Relaxed structures: Mg5ZnO6

The amount of N in Mg5ZnO6 was varied, by putting it in place of one O atom (site 3 of 4) in cells of 24 and 12 atoms. In each cell the atoms and the lattice relaxed.

Mg5ZnO6 (P2/m), relaxed in LDA (SIESTA):
{"group": "P2/m", "cell": {"a": 5.126, "b": 2.963, "c": 7.246, "beta": 90.02}, "sites": [["Mg", "1a", 0, 0, 0], ["Mg", "2m", 0.3338, 0, 0.332], ["Mg", "2n", 0.1673, 0.5, 0.6651], ["O", "1c", 0, 0, 0.5], ["O", "1h", 0.5, 0.5, 0.5], ["O", "2m", 0.3306, 0, 0.8303], ["O", "2n", 0.1634, 0.5, 0.168], ["Zn", "1e", 0.5, 0.5, 0]]}

N substituting for O (site 3 of 4) in Mg5ZnO6 (P2/m), 8.33% N, spin-polarized, relaxed in PBE (VASP):
24
Lattice="5.232 -3.0115 -0.0246 -5.232 -3.0115 0.0246 0.0348 -3.0115 -7.4271" pbc="T T T"
Zn 2.672 -7.499 -7.424
Zn 2.672 -4.547 -7.424
O 0.857 -7.532 -6.176
N 3.488 -6.023 -6.245
O 0.857 -4.514 -6.176
O -1.703 -6.023 -6.142
Mg 1.757 -3.012 -4.967
Mg 1.757 -6.023 -4.946
Mg -0.86 -4.518 -4.908
Mg 4.372 -4.517 -4.933
O 0.022 -6.023 -3.707
O -2.606 -4.524 -3.686
O 2.626 -4.511 -3.71
O 0.016 -3.012 -3.722
Mg -4.339 -4.521 -2.472
Mg 0.893 -4.514 -2.497
Mg -1.724 -3.012 -2.455
Mg 3.499 -3.012 -2.478
O -0.818 -4.508 -1.279
O 1.719 -3.012 -1.302
O -0.818 -1.515 -1.279
O -3.465 -3.012 -1.219
Mg 0.009 -6.023 -0.022
Mg 0.001 -3.012 -0.007

N substituting for O (site 3 of 4) in Mg5ZnO6 (P2/m), 8.33% N, spin-polarized, relaxed in LDA (SIESTA):
24
Lattice="5.1375 -2.9612 -0.0215 -5.1375 -2.9612 0.0215 0.0303 -2.9612 -7.2938" pbc="T T T"
Zn 2.613 -7.378 -7.294
Zn 2.613 -4.466 -7.294
O 0.849 -7.406 -6.071
N 3.42 -5.922 -6.137
O 0.849 -4.439 -6.071
O -1.681 -5.922 -6.048
Mg 1.723 -5.922 -4.858
Mg 1.726 -2.961 -4.879
Mg -0.845 -4.443 -4.827
Mg 4.292 -4.441 -4.848
O 0.017 -2.961 -3.652
O 0.019 -5.922 -3.64
O -2.56 -4.449 -3.619
O 2.577 -4.435 -3.641
Mg -4.263 -4.445 -2.424
Mg 0.875 -4.438 -2.446
Mg -1.694 -2.961 -2.414
Mg 3.434 -2.961 -2.428
O 1.694 -2.961 -1.261
O -0.813 -4.433 -1.25
O -3.399 -2.961 -1.19
O -0.813 -1.49 -1.25
Mg 0.008 -5.922 -0.021
Mg -0.003 -2.961 -0.004
